Relaxed structures: Ga18TeSe11S6

A second Te atom was put on Se sites at different distances from the first, in Te-doped Ga3Se2S. All runs used one cell of 36 atoms, in which the atoms and the lattice relaxed.

Ga18TeSe11S6 (P31m), relaxed in HSE06+D3 (VASP):
{"group": "P31m", "cell": {"a": 6.438, "c": 24.264}, "sites": [["Ga", "1a", 0, 0, 0.2833], ["Ga", "1a", 0, 0, 0.3845], ["Ga", "2b", "1/3", "2/3", 0.2833], ["Ga", "2b", "1/3", "2/3", 0.3845], ["Ga", "3c", 0, 0.333, 0.7118], ["Ga", "3c", 0, 0.3332, 0.6109], ["Ga", "3c", 0, 0.6566, 0.9558], ["Ga", "3c", 0, 0.664, 0.0564], ["S", "3c", 0, 0.3333, 0.2421], ["S", "3c", 0, 0.3333, 0.4258], ["Se", "1a", 0, 0, 0.1034], ["Se", "2b", "1/3", "2/3", 0.1053], ["Se", "2b", "1/3", "2/3", 0.9067], ["Se", "3c", 0, 0.666, 0.7601], ["Se", "3c", 0, 0.6666, 0.5627], ["Te", "1a", 0, 0, 0.8987]]}

Ga18TeSe11S6 (P31m), relaxed in rVV10 (our DFT code):
{"group": "P31m", "cell": {"a": 6.587, "c": 23.8}, "sites": [["Ga", "1a", 0, 0, 0.2818], ["Ga", "1a", 0, 0, 0.3862], ["Ga", "2b", "1/3", "2/3", 0.2818], ["Ga", "2b", "1/3", "2/3", 0.3862], ["Ga", "3c", 0, 0.3327, 0.7129], ["Ga", "3c", 0, 0.333, 0.6089], ["Ga", "3c", 0, 0.6564, 0.9545], ["Ga", "3c", 0, 0.6638, 0.0584], ["S", "3c", 0, 0.3332, 0.2391], ["S", "3c", 0, 0.3334, 0.4289], ["Se", "1a", 0, 0, 0.1072], ["Se", "2b", "1/3", "2/3", 0.1093], ["Se", "2b", "1/3", "2/3", 0.9034], ["Se", "3c", 0, 0.6655, 0.7632], ["Se", "3c", 0, 0.6665, 0.5586], ["Te", "1a", 0, 0, 0.8957]]}

Ga18TeSe11S6 (P31m), relaxed in r2SCAN+D3(BJ) (our DFT code):
{"group": "P31m", "cell": {"a": 6.436, "c": 23.93}, "sites": [["Ga", "1a", 0, 0, 0.283], ["Ga", "1a", 0, 0, 0.3849], ["Ga", "2b", "1/3", "2/3", 0.283], ["Ga", "2b", "1/3", "2/3", 0.3849], ["Ga", "3c", 0, 0.3329, 0.7117], ["Ga", "3c", 0, 0.3331, 0.6102], ["Ga", "3c", 0, 0.6562, 0.9558], ["Ga", "3c", 0, 0.6637, 0.0571], ["S", "3c", 0, 0.3332, 0.2411], ["S", "3c", 0, 0.3334, 0.4268], ["Se", "1a", 0, 0, 0.1047], ["Se", "2b", "1/3", "2/3", 0.1067], ["Se", "2b", "1/3", "2/3", 0.906], ["Se", "3c", 0, 0.6658, 0.7607], ["Se", "3c", 0, 0.6665, 0.5613], ["Te", "1a", 0, 0, 0.8982]]}

Ga9TeSe5S3 (P31m), close pair, relaxed in HSE06+D3 (VASP):
{"group": "P31m", "cell": {"a": 6.472, "c": 24.429}, "sites": [["Ga", "1a", 0, 0, 0.6155], ["Ga", "1a", 0, 0, 0.7161], ["Ga", "2b", "1/3", "2/3", 0.6155], ["Ga", "2b", "1/3", "2/3", 0.7161], ["Ga", "3c", 0, 0.3233, 0.042], ["Ga", "3c", 0, 0.3312, 0.9421], ["Ga", "3c", 0, 0.6664, 0.2899], ["Ga", "3c", 0, 0.6666, 0.3902], ["S", "3c", 0, 0.6666, 0.7566], ["S", "3c", 0, 0.6667, 0.5748], ["Se", "1a", 0, 0, 0.091], ["Se", "1a", 0, 0, 0.8934], ["Se", "2b", "1/3", "2/3", 0.895], ["Se", "3c", 0, 0.3329, 0.2423], ["Se", "3c", 0, 0.3333, 0.4377], ["Te", "2b", "1/3", "2/3", 0.0991]]}

Ga9TeSe5S3 (P31m), close pair, relaxed in rVV10 (our DFT code):
{"group": "P31m", "cell": {"a": 6.622, "c": 23.842}, "sites": [["Ga", "1a", 0, 0, 0.6137], ["Ga", "1a", 0, 0, 0.718], ["Ga", "2b", "1/3", "2/3", 0.6136], ["Ga", "2b", "1/3", "2/3", 0.7179], ["Ga", "3c", 0, 0.3336, 0.3926], ["Ga", "3c", 0, 0.3338, 0.2887], ["Ga", "3c", 0, 0.6689, 0.9396], ["Ga", "3c", 0, 0.6766, 0.0432], ["S", "3c", 0, 0.3333, 0.5714], ["S", "3c", 0, 0.3334, 0.7601], ["Se", "1a", 0, 0, 0.0944], ["Se", "1a", 0, 0, 0.8888], ["Se", "2b", "1/3", "2/3", 0.8904], ["Se", "3c", 0, 0.6668, 0.4423], ["Se", "3c", 0, 0.6675, 0.2388], ["Te", "2b", "1/3", "2/3", 0.1025]]}

Ga9TeSe5S3 (P31m), close pair, relaxed in r2SCAN+D3(BJ) (our DFT code):
{"group": "P31m", "cell": {"a": 6.468, "c": 23.975}, "sites": [["Ga", "1a", 0, 0, 0.2833], ["Ga", "1a", 0, 0, 0.385], ["Ga", "2b", "1/3", "2/3", 0.2833], ["Ga", "2b", "1/3", "2/3", 0.3851], ["Ga", "3c", 0, 0.3335, 0.6088], ["Ga", "3c", 0, 0.3337, 0.7102], ["Ga", "3c", 0, 0.669, 0.059], ["Ga", "3c", 0, 0.677, 0.958], ["S", "3c", 0, 0.3333, 0.4265], ["S", "3c", 0, 0.3334, 0.2419], ["Se", "1a", 0, 0, 0.1086], ["Se", "1a", 0, 0, 0.908], ["Se", "2b", "1/3", "2/3", 0.1069], ["Se", "3c", 0, 0.6668, 0.5604], ["Se", "3c", 0, 0.6673, 0.7587], ["Te", "2b", "1/3", "2/3", 0.9]]}

Ga9TeSe5S3 (P31m), middle pair, relaxed in HSE06+D3 (VASP):
{"group": "P31m", "cell": {"a": 6.47, "c": 24.472}, "sites": [["Ga", "1a", 0, 0, 0.6137], ["Ga", "1a", 0, 0, 0.7142], ["Ga", "2b", "1/3", "2/3", 0.6137], ["Ga", "2b", "1/3", "2/3", 0.7141], ["Ga", "3c", 0, 0.3331, 0.2887], ["Ga", "3c", 0, 0.3332, 0.3887], ["Ga", "3c", 0, 0.6522, 0.9469], ["Ga", "3c", 0, 0.6523, 0.0467], ["S", "3c", 0, 0.3333, 0.5732], ["S", "3c", 0, 0.3336, 0.7547], ["Se", "2b", "1/3", "2/3", 0.096], ["Se", "2b", "1/3", "2/3", 0.8977], ["Se", "3c", 0, 0.6662, 0.2411], ["Se", "3c", 0, 0.6666, 0.4363], ["Te", "1a", 0, 0, 0.1011], ["Te", "1a", 0, 0, 0.8927]]}

Ga9TeSe5S3 (P31m), middle pair, relaxed in rVV10 (our DFT code):
{"group": "P31m", "cell": {"a": 6.62, "c": 23.878}, "sites": [["Ga", "1a", 0, 0, 0.2841], ["Ga", "1a", 0, 0, 0.3883], ["Ga", "2b", "1/3", "2/3", 0.2841], ["Ga", "2b", "1/3", "2/3", 0.3883], ["Ga", "3c", 0, 0.3329, 0.7127], ["Ga", "3c", 0, 0.3331, 0.609], ["Ga", "3c", 0, 0.6514, 0.9518], ["Ga", "3c", 0, 0.6514, 0.0552], ["S", "3c", 0, 0.3332, 0.4304], ["S", "3c", 0, 0.3339, 0.2419], ["Se", "2b", "1/3", "2/3", 0.1068], ["Se", "2b", "1/3", "2/3", 0.9], ["Se", "3c", 0, 0.6658, 0.7625], ["Se", "3c", 0, 0.6665, 0.5593], ["Te", "1a", 0, 0, 0.111], ["Te", "1a", 0, 0, 0.8957]]}

Ga9TeSe5S3 (P31m), middle pair, relaxed in r2SCAN+D3(BJ) (our DFT code):
{"group": "P31m", "cell": {"a": 6.468, "c": 24.012}, "sites": [["Ga", "1a", 0, 0, 0.6131], ["Ga", "1a", 0, 0, 0.7148], ["Ga", "2b", "1/3", "2/3", 0.613], ["Ga", "2b", "1/3", "2/3", 0.7146], ["Ga", "3c", 0, 0.3329, 0.2884], ["Ga", "3c", 0, 0.3332, 0.3896], ["Ga", "3c", 0, 0.6508, 0.9462], ["Ga", "3c", 0, 0.6508, 0.047], ["S", "3c", 0, 0.3332, 0.5717], ["S", "3c", 0, 0.3339, 0.7561], ["Se", "2b", "1/3", "2/3", 0.0975], ["Se", "2b", "1/3", "2/3", 0.8958], ["Se", "3c", 0, 0.666, 0.24], ["Se", "3c", 0, 0.6665, 0.438], ["Te", "1a", 0, 0, 0.1017], ["Te", "1a", 0, 0, 0.8916]]}

Ga9TeSe5S3 (P3), far pair, relaxed in HSE06+D3 (VASP):
{"group": "P3", "cell": {"a": 6.472, "c": 24.551}, "sites": [["Ga", "1a", 0, 0, 0.2863], ["Ga", "1a", 0, 0, 0.3864], ["Ga", "1b", "1/3", "2/3", 0.2862], ["Ga", "1b", "1/3", "2/3", 0.3864], ["Ga", "1c", "2/3", "1/3", 0.2863], ["Ga", "1c", "2/3", "1/3", 0.3864], ["Ga", "3d", 0.0072, 0.6767, 0.9535], ["Ga", "3d", 0.3306, 0.3231, 0.053], ["Ga", "3d", 0.3335, 0.0002, 0.6111], ["Ga", "3d", 0.3337, 0.0003, 0.7108], ["S", "3d", 0.0001, 0.3334, 0.4268], ["S", "3d", 0.3334, 0.0004, 0.2459], ["Se", "1a", 0, 0, 0.1018], ["Se", "1a", 0, 0, 0.9047], ["Se", "1b", "1/3", "2/3", 0.9067], ["Se", "1c", "2/3", "1/3", 0.0998], ["Se", "3d", 0.0001, 0.6668, 0.5637], ["Se", "3d", 0.0006, 0.6672, 0.7582], ["Te", "1b", "1/3", "2/3", 0.1095], ["Te", "1c", "2/3", "1/3", 0.8968]]}

Ga9TeSe5S3 (P3), far pair, relaxed in rVV10 (our DFT code):
{"group": "P3", "cell": {"a": 6.618, "c": 23.926}, "sites": [["Ga", "1a", 0, 0, 0.6116], ["Ga", "1a", 0, 0, 0.7155], ["Ga", "1b", "1/3", "2/3", 0.6115], ["Ga", "1b", "1/3", "2/3", 0.7155], ["Ga", "1c", "2/3", "1/3", 0.6115], ["Ga", "1c", "2/3", "1/3", 0.7155], ["Ga", "3d", 0.0003, 0.3337, 0.3912], ["Ga", "3d", 0.0006, 0.3339, 0.2876], ["Ga", "3d", 0.0076, 0.6774, 0.9449], ["Ga", "3d", 0.33, 0.3228, 0.0481], ["S", "3d", 0.0009, 0.3334, 0.7577], ["S", "3d", 0.3335, 0.0002, 0.5694], ["Se", "1a", 0, 0, 0.0996], ["Se", "1a", 0, 0, 0.8936], ["Se", "1b", "1/3", "2/3", 0.8959], ["Se", "1c", "2/3", "1/3", 0.0972], ["Se", "3d", 0.3333, 0.3331, 0.4408], ["Se", "3d", 0.3334, 0.3322, 0.2379], ["Te", "1b", "1/3", "2/3", 0.107], ["Te", "1c", "2/3", "1/3", 0.8865]]}

Ga9TeSe5S3 (P3), far pair, relaxed in r2SCAN+D3(BJ) (our DFT code):
{"group": "P3", "cell": {"a": 6.466, "c": 24.065}, "sites": [["Ga", "1a", 0, 0, 0.6128], ["Ga", "1a", 0, 0, 0.7141], ["Ga", "1b", "1/3", "2/3", 0.6128], ["Ga", "1b", "1/3", "2/3", 0.7141], ["Ga", "1c", "2/3", "1/3", 0.6129], ["Ga", "1c", "2/3", "1/3", 0.7143], ["Ga", "3d", 0.0002, 0.3336, 0.3898], ["Ga", "3d", 0.0005, 0.3338, 0.2889], ["Ga", "3d", 0.0077, 0.6776, 0.9463], ["Ga", "3d", 0.3299, 0.3225, 0.0469], ["S", "3d", 0.0008, 0.3334, 0.7555], ["S", "3d", 0.3335, 0.0002, 0.5715], ["Se", "1a", 0, 0, 0.097], ["Se", "1a", 0, 0, 0.8962], ["Se", "1b", "1/3", "2/3", 0.8986], ["Se", "1c", "2/3", "1/3", 0.0946], ["Se", "3d", 0.3333, 0.3332, 0.4382], ["Se", "3d", 0.3334, 0.3325, 0.2405], ["Te", "1b", "1/3", "2/3", 0.1045], ["Te", "1c", "2/3", "1/3", 0.889]]}
